Crystal record: YLuTa2O8 (C2)

The starting structure is that of YTaO4 (C2/c), with 1/2 of the Y replaced by Lu in one ordered arrangement.

How was it computed?
VASP relaxed the cell in PBE, with PBE PAW potentials (O, Y_sv, Lu_3, Ta_pv), a 520 eV cutoff, Gaussian smearing of 0.02 eV. That geometry also served for the hybrid HSE06@PBE (GPAW). A copy was also relaxed with the machine-learned potential MACE-MPA-0.

Computing times, on virtual CPUs of a shared server
Method | k-points | One run
PBE (VASP) | 5×5×6 | not given
r2SCAN+rVV10 (VASP) | 5×5×6 | not given
HSE06@PBE (GPAW) | 3×3×4 | 5.1 min on 8 CPUs
MACE-MPA-0 | n/a | under 1 s on 1 CPU
One run is the wall time to compute the 12-atom cell from scratch, at fixed geometry with those k-points, plus any analysis of its bands, orbitals and charges, which differs between methods.

The HSE06@PBE k-mesh misses a band edge, which was reached by a step of 0.11 eV along the PBE bands. PBE (VASP): With the Lu_3 pseudopotential, Lu's bonds to O and F come out up to about 1% shorter than in all-electron runs with the same functional, and volumes up to 4% smaller.

Where are the atoms?
Monoclinic, C2 (No. 5), with a = 6.983 Å, b = 10.978 Å, c = 5.072 Å, β = 130.8°
O 4c (0.254, 0.4693, 0.535), 4c (0.163, 0.2090, 0.414), 4c (0.254, 0.5327, 0.031), 4c (0.345, 0.2888, 0.096)
Y 2a (0, 0.3684, 0)
Lu 2b (0, 0.6319, 1/2)
Ta 2a (0, 0.8981, 0), 2b (0, 0.1020, 1/2)

What does the calculation predict?
Property | Method and value
Band gap (eV) | PBE gives 4.05, HSE06@PBE gives 5.94
Formation energy (eV/atom) | PBE gives −3.285, MACE-MPA-0 gives −3.441
Volume per atom (Å³) | PBE gives 12.26, MACE-MPA-0 gives 12.32
Bulk modulus (GPa) | MACE-MPA-0 gives 158
Harmonic-mean hole mass (m_e) | PBE gives 1.88

In PBE the gap is indirect; the valence edge is mainly O p; the conduction edge is mainly Ta d.

What is known of its stability?
At 0 K, MACE-MPA-0 finds no imaginary vibration in a supercell of 24 atoms.